Relaxed structures: Mn3Pt

In Mn3Pt, one Mn atom in 24 was replaced by Li or As. All runs used one cell of 32 atoms, in which the atoms and the lattice relaxed.

Li substituting for Mn in Mn3Pt (Pm-3m), 1 in 24, spin-polarized, relaxed in PBEsol (doubtful):
{"group": "P4/mmm", "cell": {"a": 7.29, "c": 7.346}, "sites": [["Li", "1a", 0, 0, 0], ["Mn", "1b", 0, 0, 0.5], ["Mn", "1c", 0.5, 0.5, 0], ["Mn", "1d", 0.5, 0.5, 0.5], ["Mn", "2e", 0, 0.5, 0.5], ["Mn", "2f", 0, 0.5, 0], ["Mn", "8s", 0, 0.2553, 0.2518], ["Mn", "8t", 0.2518, 0.5, 0.2502], ["Pt", "4j", 0.2502, 0.2502, 0], ["Pt", "4k", 0.2509, 0.2509, 0.5]]}

As substituting for Mn in Mn3Pt (Pm-3m), 1 in 24, spin-polarized, relaxed in PBEsol (doubtful):
{"group": "P4/mmm", "cell": {"a": 7.304, "c": 7.369}, "sites": [["As", "1a", 0, 0, 0], ["Mn", "1b", 0, 0, 0.5], ["Mn", "1c", 0.5, 0.5, 0], ["Mn", "1d", 0.5, 0.5, 0.5], ["Mn", "2e", 0, 0.5, 0.5], ["Mn", "2f", 0, 0.5, 0], ["Mn", "8s", 0, 0.2555, 0.2527], ["Mn", "8t", 0.2504, 0.5, 0.2513], ["Pt", "4j", 0.2549, 0.2549, 0], ["Pt", "4k", 0.2509, 0.2509, 0.5]]}
